Mg2TiFe3O8 (C2/c)

The starting structure is that of Zn2CrFe3O8 (R-3m), with Cr replaced by Ti, and Zn replaced by Mg.

Method
VASP relaxed the atoms and the lattice in PBE+U, with PBE PAW potentials (O, Mg, Ti_pv, Fe_pv), a 520 eV cutoff, Gaussian smearing of 0.05 eV, U = 5.3 eV on Fe d and 4×4×4 k-points along the computed cell's own vectors. r2SCAN was run once at that geometry, with no U, from the same starting spins. The spins are collinear and spin–orbit coupling is left out, so no moment has an orbital part. An atom's moment is the part within a sphere round it, so the atoms' moments needn't add up to the cell's. In a test, such moments on V to Ni lay typically 0.2 to 0.4 μB from measured ordered moments. In a test, a search of spin orders like the one below ended with antiparallel spins for three in four known antiferromagnets, and with parallel ones for seven in eight ferromagnets.

Computing times, on virtual CPUs of a shared Intel Xeon server
Method | k-points | Work | Runs | Total CPU time
PBE+U (VASP) | 4×4×4 | 1 cell of 28 atoms, relaxed | 20 | 30 h
r2SCAN (VASP) | 4×4×4 | 1 cell of 28 atoms, fixed geometry | 1 | 5.2 h
A total includes any relaxation, mostly from another method's geometry, and further runs for band edges, spin states, other properties or references, whose cells and meshes can differ.

The PBE+U formation energy is against the pure elements, each relaxed by the same method but with no U on Fe. It includes the fitted corrections of Wang et al. (2021) that the Materials Project uses: −0.687 eV for each O and −2.256 eV for each Fe. In a test on known compounds, such values lay typically 0.05 eV per atom from measured enthalpies, and over 0.18 in one case of ten. It doesn't show whether the crystal is stable against other compounds.

Structure
The crystal is monoclinic (C2/c). Its 28-atom cell in extended XYZ format, in Å:
28
Lattice="6.0579 -0.0031 -0.0042 3.0262 5.2478 -0.0042 -3.035 -1.7523 9.8909" pbc="T T T"
O 3.013 1.73 1.412
O -1.726 -0.869 8.703
O 1.626 -0.946 8.607
O -0.102 1.888 8.731
O 0.011 0.011 3.515
O 1.715 0.859 6.115
O 4.421 0.932 6.206
O 3.118 3.349 6.083
O 6.032 3.487 6.353
O 4.446 2.435 3.753
O 1.588 2.466 3.785
O 3.029 0.128 3.662
O 3.042 1.747 8.456
O 7.663 4.551 1.165
O 4.463 4.523 1.138
O 6.053 1.61 1.261
Mg 0.011 0.028 5.499
Mg -0.022 -0.039 9.319
Mg 6.092 3.491 0.549
Mg 6.017 3.495 4.369
Ti 0.028 3.43 9.88
Ti 2.988 1.807 4.934
Fe 1.512 0.871 2.464
Fe 4.541 0.869 2.461
Fe 3.025 3.495 2.461
Fe 4.537 2.617 7.405
Fe 1.508 2.619 7.407
Fe 3.024 -0.007 7.407

Spin moments in μB, in the same order of atoms:
PBE+U: 0.20 −0.10 −0.17 −0.10 0.20 −0.10 −0.17 −0.10 −0.20 0.10 0.10 0.17 −0.20 0.10 0.10 0.17 0.00 0.00 0.00 0.00 0.00 0.00 4.30 4.31 3.75 −4.30 −3.75 −4.31
r2SCAN: 0.27 −0.15 −0.20 −0.14 0.27 −0.15 −0.20 −0.14 −0.27 0.15 0.14 0.20 −0.27 0.15 0.14 0.20 0.00 0.00 0.00 0.00 0.00 0.00 4.08 4.11 3.82 −4.08 −3.82 −4.11

Results
Net spin moment of the 28-atom cell: PBE+U gives 0.00 μB, r2SCAN gives 0.00 μB
Formation energy: PBE+U gives −2.464 eV/atom
Volume: PBE+U gives 11.23 Å³ per atom

In PBE+U the state given has antiparallel spins that cancel, and a gap at the computed k-points. Its spins started with sizes of 5 μB on Fe. The cell was doubled to hold this order. The crystal was first relaxed from a start with parallel spins, and two other patterns of signs were then tried at that geometry. The lower lay 16 meV per atom of Fe below the first state, so it was relaxed in its turn and was taken further. The first had parallel spins, with a net moment of 28.00 μB for this cell. An order that wasn't tried may lie lower. While the symmetry was kept, the lowest of these states had partly filled d levels and no gap. So it was relaxed again with no symmetry, which lets the d orbitals fill otherwise. That lowered it by 41 meV per atom, and gave the structure and values here. The orders weren't compared again. Any distortions of under 0.02 Å were then averaged out. The crystal started in the space group R-3m and ended in C2/c. That change may belong to this one state at 0 K, and need not be seen in a sample.